Crystal record: BiNbN2Cl2 (Cmmm)

BiNbN2Cl2 was built from BiTaN2Cl2 (Cmmm; itself made from NbO2 by substitution) by replacing Ta by Nb.

How was it computed?
Quantum ESPRESSO relaxed the cell in PBE, with PseudoDojo 0.4.1 norm-conserving PBE pseudopotentials, cutoffs of 80 Ry for the orbitals and 320 Ry for the density, and Gaussian smearing of 0.1 eV. A copy was also relaxed with the machine-learned potential SevenNet-l3i5 and RPBE (VASP).

Computing times, on virtual CPUs of a shared server
Method | k-points | One run
PBE (Quantum ESPRESSO) | 6×6×12 | 98 s on 8 CPUs
RPBE (VASP) | 6×6×12 | not given
SCAN (VASP) | 6×6×12 | not given
SevenNet-l3i5 | n/a | under 1 s on 1 CPU
One run is the wall time to compute the 6-atom cell from scratch, at fixed geometry with those k-points, plus any analysis of its bands, orbitals and charges, which differs between methods.

A machine-learned potential finds that this structure, once disturbed, distorts and gains at least 208 meV per atom. The density of states is a broadened average over interpolated bands, and can be 20% or more from the value at the Fermi level itself. The orbitals' densities at the program's own Fermi level add up to more than the PBE density of states. Two such values in three are over 10% too low, and some by half. In a related crystal, the density of states at E_F still moved on a denser k-mesh. A review of the runs doubts the density of states, as the k-mesh, or the interpolation on it, may be too coarse. A review of the runs doubts the density of states, as the average over energy may be far from the value at the Fermi level itself, and can even change the other way.

What does the calculation predict?
Method | Formation energy (eV/atom) | Volume per atom (Å³) | Bulk modulus (GPa) | Density of states at E_F (states/eV per atom)
PBE | −0.362 | 19.25 | n/a | 0.20
SevenNet-l3i5 | −0.415 | 19.19 | 101 | n/a
RPBE | −0.227 | 19.71 | n/a | 0.21

It has no band gap in PBE.

What is known of its stability?
At 0 K, SevenNet-l3i5 finds it unstable, with imaginary vibration at the zone centre (down to 254i cm⁻¹).

Where are the atoms?
The crystal is orthorhombic (Cmmm). Its primitive cell in fractional coordinates:
a, b, c = 6.169, 6.169, 3.201 Å; α, β, γ = 90°, 90°, 108.56°
N 0.8209 0.8209 0.5
N 0.1791 0.1791 0.5
Cl 0.2538 0.7462 0
Cl 0.7462 0.2538 0
Nb 0 0 0
Bi 0.5 0.5 0.5